Relaxed structures: SnGeGaSb3Te8

A uniaxial stress strained SnGeGaSb3Te8 along [010]. Positive strain is tensile. Indices refer to the conventional cell of the ordered crystal (Pm). The atoms and the rest of the lattice relaxed, so that the only stress is the imposed one.

SnGeGaSb3Te8 (Pm), relaxed in PBE+D3(BJ) (VASP):
{"group": "Pm", "cell": {"a": 7.252, "b": 4.161, "c": 13.637, "beta": 100.13}, "sites": [["Ga", "1a", 0.8615, 0, 0.5786], ["Ge", "1b", 0.497, 0.5, 0.9911], ["Sb", "1a", 0.1198, 0, 0.4249], ["Sb", "1b", 0.3531, 0.5, 0.5689], ["Sb", "1b", 0.6674, 0.5, 0.4353], ["Sn", "1a", 0.0037, 0, 0.0053], ["Te", "1a", 0.3, 0, 0.8768], ["Te", "1a", 0.4365, 0, 0.3126], ["Te", "1a", 0.5743, 0, 0.6941], ["Te", "1a", 0.698, 0, 0.1326], ["Te", "1b", 0.0548, 0.5, 0.6885], ["Te", "1b", 0.2256, 0.5, 0.1366], ["Te", "1b", 0.7852, 0.5, 0.8722], ["Te", "1b", 0.923, 0.5, 0.2824]]}

SnGeGaSb3Te8 (Pm), relaxed in LDA (CP2K):
{"group": "Pm", "cell": {"a": 7.247, "b": 4.156, "c": 13.554, "beta": 100.12}, "sites": [["Ga", "1a", 0.8618, 0, 0.5784], ["Ge", "1b", 0.4958, 0.5, 0.9918], ["Sb", "1a", 0.1214, 0, 0.4254], ["Sb", "1b", 0.3531, 0.5, 0.5696], ["Sb", "1b", 0.6648, 0.5, 0.4353], ["Sn", "1a", 0.0041, 0, 0.0049], ["Te", "1a", 0.3004, 0, 0.8781], ["Te", "1a", 0.4372, 0, 0.312], ["Te", "1a", 0.5752, 0, 0.6932], ["Te", "1a", 0.701, 0, 0.1315], ["Te", "1b", 0.052, 0.5, 0.6875], ["Te", "1b", 0.2229, 0.5, 0.1342], ["Te", "1b", 0.7862, 0.5, 0.8745], ["Te", "1b", 0.9241, 0.5, 0.2839]]}

SnGeGaSb3Te8 (Pm), -2.4% uniaxial strain along [010], relaxed in PBE+D3(BJ) (VASP):
{"group": "Pm", "cell": {"a": 7.301, "b": 4.062, "c": 13.736, "beta": 99.5}, "sites": [["Ga", "1a", 0.8596, 0, 0.5784], ["Ge", "1b", 0.4969, 0.5, 0.9906], ["Sb", "1a", 0.1213, 0, 0.4245], ["Sb", "1b", 0.3548, 0.5, 0.5686], ["Sb", "1b", 0.6691, 0.5, 0.436], ["Sn", "1a", 0.0034, 0, 0.0061], ["Te", "1a", 0.2994, 0, 0.8771], ["Te", "1a", 0.4371, 0, 0.3136], ["Te", "1a", 0.5745, 0, 0.6946], ["Te", "1a", 0.6964, 0, 0.1324], ["Te", "1b", 0.0541, 0.5, 0.6872], ["Te", "1b", 0.2247, 0.5, 0.1367], ["Te", "1b", 0.7852, 0.5, 0.8726], ["Te", "1b", 0.9236, 0.5, 0.2815]]}

SnGeGaSb3Te8 (Pm), -2.4% uniaxial strain along [010], relaxed in LDA (CP2K):
{"group": "Pm", "cell": {"a": 7.294, "b": 4.055, "c": 13.663, "beta": 99.55}, "sites": [["Ga", "1a", 0.86, 0, 0.578], ["Ge", "1b", 0.4964, 0.5, 0.9912], ["Sb", "1a", 0.1228, 0, 0.4248], ["Sb", "1b", 0.3549, 0.5, 0.5692], ["Sb", "1b", 0.6663, 0.5, 0.436], ["Sn", "1a", 0.0037, 0, 0.0058], ["Te", "1a", 0.2997, 0, 0.8786], ["Te", "1a", 0.4375, 0, 0.313], ["Te", "1a", 0.5755, 0, 0.6935], ["Te", "1a", 0.6992, 0, 0.1314], ["Te", "1b", 0.0514, 0.5, 0.6861], ["Te", "1b", 0.2218, 0.5, 0.1343], ["Te", "1b", 0.7863, 0.5, 0.875], ["Te", "1b", 0.9245, 0.5, 0.2831]]}

SnGeGaSb3Te8 (Pm), -1.2% uniaxial strain along [010], relaxed in PBE+D3(BJ) (VASP):
{"group": "Pm", "cell": {"a": 7.277, "b": 4.111, "c": 13.68, "beta": 99.73}, "sites": [["Ga", "1a", 0.8607, 0, 0.5784], ["Ge", "1b", 0.4966, 0.5, 0.991], ["Sb", "1a", 0.1202, 0, 0.4247], ["Sb", "1b", 0.3538, 0.5, 0.5688], ["Sb", "1b", 0.6679, 0.5, 0.4357], ["Sn", "1a", 0.0036, 0, 0.0056], ["Te", "1a", 0.3001, 0, 0.8769], ["Te", "1a", 0.4372, 0, 0.3131], ["Te", "1a", 0.5739, 0, 0.6942], ["Te", "1a", 0.6978, 0, 0.1326], ["Te", "1b", 0.0537, 0.5, 0.688], ["Te", "1b", 0.2255, 0.5, 0.1365], ["Te", "1b", 0.7854, 0.5, 0.8725], ["Te", "1b", 0.9237, 0.5, 0.2819]]}

SnGeGaSb3Te8 (Pm), -1.2% uniaxial strain along [010], relaxed in LDA (CP2K):
{"group": "Pm", "cell": {"a": 7.273, "b": 4.105, "c": 13.601, "beta": 99.77}, "sites": [["Ga", "1a", 0.8612, 0, 0.5781], ["Ge", "1b", 0.496, 0.5, 0.9916], ["Sb", "1a", 0.1218, 0, 0.4252], ["Sb", "1b", 0.354, 0.5, 0.5694], ["Sb", "1b", 0.665, 0.5, 0.4356], ["Sn", "1a", 0.0039, 0, 0.0052], ["Te", "1a", 0.3003, 0, 0.8783], ["Te", "1a", 0.4374, 0, 0.3123], ["Te", "1a", 0.5752, 0, 0.6933], ["Te", "1a", 0.7006, 0, 0.1315], ["Te", "1b", 0.0514, 0.5, 0.6869], ["Te", "1b", 0.2225, 0.5, 0.1341], ["Te", "1b", 0.7863, 0.5, 0.8747], ["Te", "1b", 0.9244, 0.5, 0.2837]]}

SnGeGaSb3Te8 (Pm), +1.2% uniaxial strain along [010], relaxed in PBE+D3(BJ) (VASP):
{"group": "Pm", "cell": {"a": 7.216, "b": 4.211, "c": 13.611, "beta": 100.62}, "sites": [["Ga", "1a", 0.8615, 0, 0.5788], ["Ge", "1b", 0.497, 0.5, 0.9911], ["Sb", "1a", 0.1198, 0, 0.4249], ["Sb", "1b", 0.3527, 0.5, 0.569], ["Sb", "1b", 0.6677, 0.5, 0.4351], ["Sn", "1a", 0.0038, 0, 0.0053], ["Te", "1a", 0.2999, 0, 0.8769], ["Te", "1a", 0.4357, 0, 0.3124], ["Te", "1a", 0.5748, 0, 0.6943], ["Te", "1a", 0.6977, 0, 0.1325], ["Te", "1b", 0.056, 0.5, 0.6886], ["Te", "1b", 0.2262, 0.5, 0.1366], ["Te", "1b", 0.785, 0.5, 0.8721], ["Te", "1b", 0.9221, 0.5, 0.2824]]}

SnGeGaSb3Te8 (Pm), +1.2% uniaxial strain along [010], relaxed in LDA (CP2K):
{"group": "Pm", "cell": {"a": 7.216, "b": 4.205, "c": 13.528, "beta": 100.54}, "sites": [["Ga", "1a", 0.8624, 0, 0.5786], ["Ge", "1b", 0.496, 0.5, 0.9915], ["Sb", "1a", 0.1212, 0, 0.4254], ["Sb", "1b", 0.3527, 0.5, 0.5697], ["Sb", "1b", 0.6649, 0.5, 0.4349], ["Sn", "1a", 0.0042, 0, 0.0049], ["Te", "1a", 0.2999, 0, 0.878], ["Te", "1a", 0.4363, 0, 0.3117], ["Te", "1a", 0.5759, 0, 0.6932], ["Te", "1a", 0.7006, 0, 0.1313], ["Te", "1b", 0.0536, 0.5, 0.6879], ["Te", "1b", 0.2232, 0.5, 0.1345], ["Te", "1b", 0.7861, 0.5, 0.8743], ["Te", "1b", 0.9231, 0.5, 0.284]]}

SnGeGaSb3Te8 (Pm), +2.4% uniaxial strain along [010], relaxed in PBE+D3(BJ) (VASP):
{"group": "Pm", "cell": {"a": 7.171, "b": 4.261, "c": 13.604, "beta": 101.33}, "sites": [["Ga", "1a", 0.8626, 0, 0.579], ["Ge", "1b", 0.4977, 0.5, 0.9906], ["Sb", "1a", 0.119, 0, 0.4252], ["Sb", "1b", 0.3529, 0.5, 0.5689], ["Sb", "1b", 0.6681, 0.5, 0.4347], ["Sn", "1a", 0.004, 0, 0.0057], ["Te", "1a", 0.299, 0, 0.8771], ["Te", "1a", 0.4336, 0, 0.3125], ["Te", "1a", 0.5772, 0, 0.6942], ["Te", "1a", 0.6959, 0, 0.1322], ["Te", "1b", 0.0592, 0.5, 0.6889], ["Te", "1b", 0.2264, 0.5, 0.1372], ["Te", "1b", 0.7848, 0.5, 0.8718], ["Te", "1b", 0.9197, 0.5, 0.2822]]}

SnGeGaSb3Te8 (Pm), +2.4% uniaxial strain along [010], relaxed in LDA (CP2K):
{"group": "Pm", "cell": {"a": 7.178, "b": 4.254, "c": 13.502, "beta": 101.04}, "sites": [["Ga", "1a", 0.8624, 0, 0.5789], ["Ge", "1b", 0.496, 0.5, 0.9914], ["Sb", "1a", 0.1214, 0, 0.4256], ["Sb", "1b", 0.352, 0.5, 0.5696], ["Sb", "1b", 0.6657, 0.5, 0.4347], ["Sn", "1a", 0.0042, 0, 0.0048], ["Te", "1a", 0.2996, 0, 0.8781], ["Te", "1a", 0.4357, 0, 0.3118], ["Te", "1a", 0.5765, 0, 0.6932], ["Te", "1a", 0.7, 0, 0.1311], ["Te", "1b", 0.055, 0.5, 0.6881], ["Te", "1b", 0.2233, 0.5, 0.1345], ["Te", "1b", 0.7858, 0.5, 0.874], ["Te", "1b", 0.9223, 0.5, 0.284]]}

SnGeGaSb3Te8 (Pm), +2.4% uniaxial strain along [010], other dimensions held, relaxed in PBE+D3(BJ) (VASP):
{"group": "Pm", "cell": {"a": 7.25, "b": 4.261, "c": 13.641, "beta": 100.11}, "sites": [["Ga", "1a", 0.8613, 0, 0.5782], ["Ge", "1b", 0.4977, 0.5, 0.9915], ["Sb", "1a", 0.118, 0, 0.4244], ["Sb", "1b", 0.3504, 0.5, 0.5694], ["Sb", "1b", 0.6644, 0.5, 0.4335], ["Sn", "1a", 0.005, 0, 0.0054], ["Te", "1a", 0.3032, 0, 0.8782], ["Te", "1a", 0.4378, 0, 0.3122], ["Te", "1a", 0.5703, 0, 0.6924], ["Te", "1a", 0.7016, 0, 0.1338], ["Te", "1b", 0.0518, 0.5, 0.6881], ["Te", "1b", 0.2263, 0.5, 0.1367], ["Te", "1b", 0.7876, 0.5, 0.8734], ["Te", "1b", 0.9246, 0.5, 0.283]]}

SnGeGaSb3Te8 (Pm), +2.4% uniaxial strain along [010], other dimensions held, relaxed in LDA (CP2K):
{"group": "Pm", "cell": {"a": 7.248, "b": 4.254, "c": 13.557, "beta": 100.1}, "sites": [["Ga", "1a", 0.8623, 0, 0.5782], ["Ge", "1b", 0.4969, 0.5, 0.9921], ["Sb", "1a", 0.1187, 0, 0.425], ["Sb", "1b", 0.3504, 0.5, 0.5698], ["Sb", "1b", 0.6618, 0.5, 0.4331], ["Sn", "1a", 0.0054, 0, 0.005], ["Te", "1a", 0.3035, 0, 0.8796], ["Te", "1a", 0.4378, 0, 0.3116], ["Te", "1a", 0.572, 0, 0.6913], ["Te", "1a", 0.7043, 0, 0.1326], ["Te", "1b", 0.05, 0.5, 0.6873], ["Te", "1b", 0.2234, 0.5, 0.1344], ["Te", "1b", 0.7886, 0.5, 0.8755], ["Te", "1b", 0.9248, 0.5, 0.2844]]}
